Computed properties of Hf4PbGe (I422)

Hf4PbGe was built from Hf2Si (I4/mcm) by replacing Si by Pb, then replacing 50% of the Pb by Al in an ordered pattern, then replacing Al by Ge.

r2SCAN: meta-GGA DFT (our DFT code), gave the structure
HSE06: hybrid DFT (our DFT code), relaxed for itself
PBEsol: plane-wave DFT (our DFT code), relaxed for itself
MACE-MPA-0: machine-learned potential, relaxed for itself

Computing times, on virtual CPUs of a shared AMD EPYC server
Method | k-points | One run
r2SCAN (our DFT code) | 9×9×9 | 1.8 min on 1 CPU
r2SCAN (VASP) | 9×9×9 | not given
PBEsol (our DFT code) | 9×9×9 | 57 s on 1 CPU
TM (VASP) | 9×9×9 | not given
r2SCAN+SOC (our DFT code) | 9×9×9 | 1.7 min on 2 CPUs
HSE06 (our DFT code) | 7×7×7 | 51 s on 8 CPUs
MACE-MPA-0 | n/a | under 1 s on 1 CPU
One run is the wall time to compute the 6-atom cell from scratch, at fixed geometry with those k-points, plus any analysis of its bands, orbitals and charges, which differs between methods.

HSE06 tends to make a metal's bands too wide and its moments too large, so a GGA is often nearer to measurement. The density of states is a broadened average over interpolated bands, and can be 20% or more from the value at the Fermi level itself.

The crystal is tetragonal (I422). Its primitive cell in extended XYZ format, in Å:
6
Lattice="-3.391 3.391 2.7545 3.391 -3.391 2.7545 3.391 3.391 -2.7545" pbc="T T T"
Ge 0 0 4.132
Pb 0 0 1.377
Hf 4.417 1.026 0
Hf -1.026 2.365 2.755
Hf 2.365 1.026 2.755
Hf 1.026 2.365 0

Property | Method and value
Formation energy (eV/atom) | r2SCAN gives −0.330, HSE06 gives −0.358, PBEsol gives −0.314, MACE-MPA-0 gives −0.234
Volume per atom (Å³) | r2SCAN gives 21.12, HSE06 gives 21.21, PBEsol gives 20.66, MACE-MPA-0 gives 21.19
Bulk modulus (GPa) | HSE06 gives 127, PBEsol gives 128, MACE-MPA-0 gives 119
Density of states at E_F (states/eV per atom) | r2SCAN gives 0.37, HSE06 gives 0.31, PBEsol gives 0.41
Shear modulus (GPa) | PBEsol gives 75, MACE-MPA-0 gives 58
Debye temperature from elasticity (K) | PBEsol gives 287, MACE-MPA-0 gives 253

It has no band gap in r2SCAN, and the states at the Fermi level are mainly Hf d. It has none in HSE06 either.

At 0 K, r2SCAN finds no imaginary vibration at the zone centre.